Relaxed structures: BaSrS2O8

The amount of La in BaSrS2O8 was varied, by putting it in place of one Sr atom in cells of 72 and 48 atoms. In each cell the atoms and the lattice relaxed.

La substituting for Sr in BaSrS2O8 (P-3m1), 16.7% La, spin-polarized, relaxed in r2SCAN:
{"group": "P-31m", "cell": {"a": 9.335, "c": 16.193}, "sites": [["Ba", "2e", 0, 0, 0.2474], ["Ba", "4h", "1/3", "2/3", 0.2498], ["La", "1b", 0, 0, 0.5], ["O", "6k", 0, 0.1805, 0.386], ["O", "6k", 0, 0.185, 0.8916], ["O", "6k", 0, 0.3319, 0.7688], ["O", "6k", 0, 0.336, 0.2671], ["O", "12l", 0.1494, 0.4838, 0.8901], ["O", "12l", 0.1497, 0.4797, 0.39], ["S", "6k", 0, 0.3326, 0.3581], ["S", "6k", 0, 0.3338, 0.8599], ["Sr", "1a", 0, 0, 0], ["Sr", "2c", "1/3", "2/3", 0], ["Sr", "2d", "1/3", "2/3", 0.5]]}

La substituting for Sr in BaSrS2O8 (P-3m1), 16.7% La, spin-polarized, relaxed in PBEsol:
{"group": "P-31m", "cell": {"a": 9.301, "c": 16.07}, "sites": [["Ba", "2e", 0, 0, 0.2483], ["Ba", "4h", "1/3", "2/3", 0.2496], ["La", "1b", 0, 0, 0.5], ["O", "6k", 0, 0.1801, 0.6118], ["O", "6k", 0, 0.1831, 0.1096], ["O", "6k", 0, 0.3322, 0.7343], ["O", "6k", 0, 0.3336, 0.2331], ["O", "12l", 0.1508, 0.4846, 0.1098], ["O", "12l", 0.1511, 0.482, 0.6108], ["S", "6k", 0, 0.3327, 0.6422], ["S", "6k", 0, 0.3338, 0.1409], ["Sr", "1a", 0, 0, 0], ["Sr", "2c", "1/3", "2/3", 0], ["Sr", "2d", "1/3", "2/3", 0.5]]}

La substituting for Sr in BaSrS2O8 (P-3m1), 25% La, spin-polarized, relaxed in r2SCAN:
{"group": "C2/m", "cell": {"a": 16.255, "b": 10.87, "c": 12.22, "beta": 130.98}, "sites": [["Ba", "4h", 0, 0.2494, 0.5], ["Ba", "4i", 0.2497, 0.5, 0.0022], ["La", "2a", 0, 0, 0], ["O", "4i", 0.0975, 0.5, 0.6634], ["O", "4i", 0.1045, 0, 0.6704], ["O", "4i", 0.2004, 0.5, 0.186], ["O", "4i", 0.207, 0, 0.181], ["O", "8j", 0.0479, 0.2446, 0.3118], ["O", "8j", 0.0651, 0.3642, 0.9086], ["O", "8j", 0.0722, 0.143, 0.9225], ["O", "8j", 0.1469, 0.2495, 0.8317], ["O", "8j", 0.1835, 0.1114, 0.5878], ["O", "8j", 0.1842, 0.3886, 0.5913], ["S", "4i", 0.1893, 0.5, 0.6654], ["S", "4i", 0.1924, 0, 0.6647], ["S", "8j", 0.0589, 0.2508, 0.8367], ["Sr", "2b", 0, 0.5, 0], ["Sr", "4f", 0.25, 0.25, 0.5]]}

La substituting for Sr in BaSrS2O8 (P-3m1), 25% La, spin-polarized, relaxed in PBEsol:
{"group": "C2/m", "cell": {"a": 16.126, "b": 10.733, "c": 12.274, "beta": 130.96}, "sites": [["Ba", "4h", 0, 0.2462, 0.5], ["Ba", "4i", 0.2485, 0.5, 0.9989], ["La", "2a", 0, 0, 0], ["O", "4i", 0.0999, 0.5, 0.6684], ["O", "4i", 0.1003, 0, 0.6663], ["O", "4i", 0.2011, 0.5, 0.181], ["O", "4i", 0.2022, 0, 0.1816], ["O", "8j", 0.0482, 0.246, 0.317], ["O", "8j", 0.0639, 0.3622, 0.908], ["O", "8j", 0.0679, 0.1357, 0.9124], ["O", "8j", 0.1501, 0.2495, 0.8335], ["O", "8j", 0.1839, 0.3868, 0.5909], ["O", "8j", 0.1864, 0.1132, 0.5921], ["S", "4i", 0.1904, 0.5, 0.6659], ["S", "4i", 0.1928, 0, 0.6673], ["S", "8j", 0.0584, 0.2493, 0.8335], ["Sr", "2b", 0, 0.5, 0], ["Sr", "4f", 0.25, 0.25, 0.5]]}
